Relaxed structures: Cr2Co3Ni3

In Cr2Co3Ni3, one Ni atom in 12 (next to 6 Co, 4 Cr and 2 Ni) was replaced by Mn, Fe or Ag. All runs used one cell of 32 atoms, in which the atoms and the lattice relaxed.

Cr2Co3Ni3 (Pmmm), spin-polarized, relaxed in r2SCAN:
{"group": "Pmmm", "cell": {"a": 3.482, "b": 3.503, "c": 7.205}, "sites": [["Co", "1a", 0, 0, 0], ["Co", "1f", 0.5, 0.5, 0], ["Co", "1h", 0.5, 0.5, 0.5], ["Cr", "2r", 0, 0.5, 0.2547], ["Ni", "1c", 0, 0, 0.5], ["Ni", "2s", 0.5, 0, 0.2558]]}

Cr2Co3Ni3 (Pmmm), spin-polarized, relaxed in PBEsol (doubtful):
{"group": "Pmmm", "cell": {"a": 3.471, "b": 3.515, "c": 6.884}, "sites": [["Co", "1a", 0, 0, 0], ["Co", "1f", 0.5, 0.5, 0], ["Co", "1h", 0.5, 0.5, 0.5], ["Cr", "2r", 0, 0.5, 0.2487], ["Ni", "1c", 0, 0, 0.5], ["Ni", "2s", 0.5, 0, 0.2475]]}

Mn substituting for Ni (next to 6 Co, 4 Cr and 2 Ni) in Cr2Co3Ni3 (Pmmm), 1 in 12, spin-polarized, relaxed in r2SCAN (doubtful: the cells may differ in a second way, such as a distortion that only some of them made, so their differences needn't come from the stated change):
{"group": "Fmm2", "cell": {"a": 7.134, "b": 14.136, "c": 13.844}, "sites": [["Co", "8b", 0.25, 0.25, 0.1257], ["Co", "8b", 0.25, 0.25, 0.3737], ["Co", "8c", 0, 0.1273, 0.126], ["Co", "8c", 0, 0.1278, 0.6243], ["Co", "8d", 0.2421, 0, 0.1242], ["Co", "8d", 0.247, 0, 0.8766], ["Cr", "16e", 0.2425, 0.1285, 0.0005], ["Cr", "16e", 0.2494, 0.125, 0.2495], ["Mn", "4a", 0, 0, 0.5009], ["Ni", "4a", 0, 0, 0.2542], ["Ni", "4a", 0, 0, 0.7489], ["Ni", "4a", 0, 0, 0.9976], ["Ni", "8c", 0, 0.1259, 0.8739], ["Ni", "8c", 0, 0.1264, 0.3757], ["Ni", "8c", 0, 0.2486, 0.4976], ["Ni", "8c", 0, 0.249, 0.7516]]}

Mn substituting for Ni (next to 6 Co, 4 Cr and 2 Ni) in Cr2Co3Ni3 (Pmmm), 1 in 12, spin-polarized, relaxed in PBEsol (doubtful):
{"group": "Fmm2", "cell": {"a": 7.013, "b": 13.873, "c": 13.825}, "sites": [["Co", "8b", 0.25, 0.25, 0.1252], ["Co", "8b", 0.25, 0.25, 0.3748], ["Co", "8c", 0, 0.125, 0.1252], ["Co", "8c", 0, 0.1254, 0.6261], ["Co", "8d", 0.2495, 0, 0.8743], ["Co", "8d", 0.2497, 0, 0.1259], ["Cr", "16e", 0.247, 0.124, 0.5006], ["Cr", "16e", 0.2495, 0.1251, 0.749], ["Mn", "4a", 0, 0, 0.5], ["Ni", "4a", 0, 0, 0.0012], ["Ni", "4a", 0, 0, 0.2492], ["Ni", "4a", 0, 0, 0.7486], ["Ni", "8c", 0, 0.125, 0.8751], ["Ni", "8c", 0, 0.1252, 0.3743], ["Ni", "8c", 0, 0.2495, 0.5012], ["Ni", "8c", 0, 0.2497, 0.249]]}

Fe substituting for Ni (next to 6 Co, 4 Cr and 2 Ni) in Cr2Co3Ni3 (Pmmm), 1 in 12, spin-polarized, relaxed in r2SCAN (doubtful: the cells may differ in a second way, such as a distortion that only some of them made, so their differences needn't come from the stated change):
{"group": "Fmm2", "cell": {"a": 7.124, "b": 14.12, "c": 13.874}, "sites": [["Co", "8b", 0.25, 0.25, 0.1257], ["Co", "8b", 0.25, 0.25, 0.3737], ["Co", "8c", 0, 0.1269, 0.1258], ["Co", "8c", 0, 0.1272, 0.6237], ["Co", "8d", 0.2438, 0, 0.1236], ["Co", "8d", 0.2493, 0, 0.8776], ["Cr", "16e", 0.2426, 0.1286, 0.0003], ["Cr", "16e", 0.2494, 0.1247, 0.2495], ["Fe", "4a", 0, 0, 0.5012], ["Ni", "4a", 0, 0, 0.2537], ["Ni", "4a", 0, 0, 0.7497], ["Ni", "4a", 0, 0, 0.9976], ["Ni", "8c", 0, 0.1257, 0.8739], ["Ni", "8c", 0, 0.1262, 0.3759], ["Ni", "8c", 0, 0.2488, 0.4975], ["Ni", "8c", 0, 0.2492, 0.7518]]}

Fe substituting for Ni (next to 6 Co, 4 Cr and 2 Ni) in Cr2Co3Ni3 (Pmmm), 1 in 12, spin-polarized, relaxed in PBEsol (doubtful):
{"group": "Fmm2", "cell": {"a": 7.015, "b": 13.876, "c": 13.804}, "sites": [["Co", "8b", 0.25, 0.25, 0.125], ["Co", "8b", 0.25, 0.25, 0.3751], ["Co", "8c", 0, 0.1249, 0.6252], ["Co", "8c", 0, 0.1249, 0.1249], ["Co", "8d", 0.2492, 0, 0.3751], ["Co", "8d", 0.2494, 0, 0.625], ["Cr", "16e", 0.2475, 0.1243, 0.5008], ["Cr", "16e", 0.2495, 0.1251, 0.749], ["Fe", "4a", 0, 0, 0.5004], ["Ni", "4a", 0, 0, 0.0012], ["Ni", "4a", 0, 0, 0.2489], ["Ni", "4a", 0, 0, 0.7488], ["Ni", "8c", 0, 0.1248, 0.3749], ["Ni", "8c", 0, 0.1249, 0.8753], ["Ni", "8c", 0, 0.2497, 0.5012], ["Ni", "8c", 0, 0.2497, 0.2491]]}

Ag substituting for Ni (next to 6 Co, 4 Cr and 2 Ni) in Cr2Co3Ni3 (Pmmm), 1 in 12, spin-polarized, relaxed in PBEsol (doubtful):
{"group": "Fmm2", "cell": {"a": 7.086, "b": 13.999, "c": 13.832}, "sites": [["Ag", "4a", 0, 0, 0.5], ["Co", "8b", 0.25, 0.25, 0.1263], ["Co", "8b", 0.25, 0.25, 0.3742], ["Co", "8c", 0, 0.1253, 0.126], ["Co", "8c", 0, 0.1282, 0.629], ["Co", "8d", 0.2423, 0, 0.8708], ["Co", "8d", 0.2429, 0, 0.1286], ["Cr", "16e", 0.24, 0.1294, 0.0006], ["Cr", "16e", 0.2495, 0.1245, 0.7492], ["Ni", "4a", 0, 0, 0.001], ["Ni", "4a", 0, 0, 0.2504], ["Ni", "4a", 0, 0, 0.7468], ["Ni", "8c", 0, 0.1258, 0.8738], ["Ni", "8c", 0, 0.1277, 0.3721], ["Ni", "8c", 0, 0.2476, 0.5016], ["Ni", "8c", 0, 0.2496, 0.2489]]}
